Computed properties of PbRu2ZrO6 (P4/mmm)

This crystal was built from PbTi2SnO6 (P4/mmm; itself made from PbTiO3 by substitution) by replacing Ti by Ru, then replacing Sn by Zr.

Structure relaxed by PBEsol in a DFT program. Also run on that structure: the hybrid HSEsol. Relaxed separately: the machine-learned potential MACE-MPA-0.

Computing times, on virtual CPUs of a shared Intel Xeon (Granite Rapids) server
Method | k-points | One run
PBEsol | 8×8×4 | 96 s on 1 CPU
HSEsol | 5×5×2 | 2.4 min on 2 CPUs
MACE-MPA-0 | n/a | under 1 s on 1 CPU
One run is the wall time to compute the 10-atom cell from scratch, at fixed geometry with those k-points, plus any analysis of its bands, orbitals and charges, which differs between methods.

A machine-learned potential finds that this structure, once disturbed, distorts and gains at least 306 meV per atom. The density of states is a broadened average over interpolated bands, and can be 20% or more from the value at the Fermi level itself. PBEsol often misses the gap of magnetic compounds like this one. The spins were started parallel, and another order may lie lower.

The crystal is tetragonal (P4/mmm). Its primitive cell in POSCAR format:
PbRu2ZrO6
1.0
3.8241 0 0
0 3.8241 0
0 0 7.9179
O Ru Zr Pb
6 2 1 1
Direct
0.5 0.5 0
0.5 0 0.6882
0 0.5 0.6882
0.5 0.5 0.5
0.5 0 0.3118
0 0.5 0.3118
0.5 0.5 0.7463
0.5 0.5 0.2537
0 0 0.5
0 0 0

At 0 K, PBEsol finds it unstable, with imaginary vibration at the zone centre (down to 296i cm⁻¹).

Property | Method and value
Formation energy (eV/atom) | PBEsol gives −1.258, MACE-MPA-0 gives −1.283
Spin moment per atom (μB) | PBEsol gives 0.10, HSEsol gives 0.20
Volume per atom (Å³) | PBEsol gives 11.58, MACE-MPA-0 gives 12.26
Density of states at E_F (states/eV per atom) | PBEsol gives 0.66
Highest phonon at Γ (cm⁻¹) | PBEsol gives 730, MACE-MPA-0 gives 772

It has no band gap in PBEsol, and the states at the Fermi level are mainly Ru d. With 11×11×5 k-points in place of 8×8×4, PBEsol gives a density of states at E_F of 0.72 states/eV per atom.